Relaxed structures: NiTi

Films of NiTi with (100) faces were cut to different thicknesses. Each has the bulk's composition, and bare surfaces. The in-plane lattice was held at the bulk's, and all atoms relaxed.

The (100) surface of NiTi (P21/m), 5.6 Å film, relaxed in PBEsol:
8
Lattice="3.9686 0 0 0 4.8605 0 0 0 17.952" pbc="T T F"
Ti 2.976 3.362 6.755
Ni 2.976 0.981 7.466
Ni 0.992 4.314 7.776
Ti 0.992 1.937 8.528
Ti 2.976 4.278 9.424
Ni 2.976 1.902 10.176
Ni 0.992 0.374 10.486
Ti 0.992 2.853 11.197

The (100) surface of NiTi (P21/m), 8.4 Å film, relaxed in PBEsol:
12
Lattice="3.9686 0 0 0 4.8605 0 0 0 20.765" pbc="T T F"
Ti 2.976 3.147 6.824
Ni 2.976 0.777 7.492
Ni 0.992 4.119 7.837
Ti 0.992 1.751 8.563
Ti 2.976 4.153 9.427
Ni 2.976 1.742 10.132
Ni 0.992 0.29 10.633
Ti 0.992 2.74 11.338
Ti 2.976 0.282 12.202
Ni 2.976 2.774 12.927
Ni 0.992 1.255 13.273
Ti 0.992 3.746 13.941

The (100) surface of NiTi (P21/m), 11.3 Å film, relaxed in PBEsol:
16
Lattice="3.9686 0 0 0 4.8605 0 0 0 23.578" pbc="T T F"
Ti 2.976 3.006 6.862
Ni 2.976 0.637 7.52
Ni 0.992 3.981 7.874
Ti 0.992 1.617 8.599
Ti 2.976 4.027 9.464
Ni 2.976 1.614 10.186
Ni 0.992 0.148 10.683
Ti 0.992 2.603 11.375
Ti 2.976 0.107 12.203
Ni 2.976 2.562 12.895
Ni 0.992 1.095 13.392
Ti 0.992 3.543 14.114
Ti 2.976 1.093 14.979
Ni 2.976 3.589 15.704
Ni 0.992 2.072 16.058
Ti 0.992 4.564 16.716
